Relaxed structures: Co

In pure Co, one Co atom in 36 was replaced by Ti or V. All runs used one cell of 36 atoms, in which the atoms and the lattice relaxed.

Ti substituting for Co in Co (P63/mmc), 1 in 36, spin-polarized, relaxed in PBEsol (doubtful):
{"group": "P-6m2", "cell": {"a": 7.393, "c": 7.963}, "sites": [["Co", "1b", 0, 0, 0.5], ["Co", "1c", "1/3", "2/3", 0], ["Co", "1d", "1/3", "2/3", 0.5], ["Co", "1e", "2/3", "1/3", 0], ["Co", "1f", "2/3", "1/3", 0.5], ["Co", "6l", 0.0007, 0.3381, 0], ["Co", "6m", 0.3352, 0.001, 0.5], ["Co", "6n", 0.1113, 0.5556, 0.2503], ["Co", "6n", 0.1131, 0.2262, 0.2555], ["Co", "6n", 0.4426, 0.2213, 0.2487], ["Ti", "1a", 0, 0, 0]]}

V substituting for Co in Co (P63/mmc), 1 in 36, spin-polarized, relaxed in PBEsol (doubtful):
{"group": "P-6m2", "cell": {"a": 7.381, "c": 7.936}, "sites": [["Co", "1b", 0, 0, 0.5], ["Co", "1c", "1/3", "2/3", 0], ["Co", "1d", "1/3", "2/3", 0.5], ["Co", "1e", "2/3", "1/3", 0], ["Co", "1f", "2/3", "1/3", 0.5], ["Co", "6l", 0.0001, 0.3351, 0], ["Co", "6m", 0.3342, 0.0006, 0.5], ["Co", "6n", 0.111, 0.5555, 0.2501], ["Co", "6n", 0.112, 0.2241, 0.2515], ["Co", "6n", 0.4433, 0.2217, 0.2493], ["V", "1a", 0, 0, 0]]}
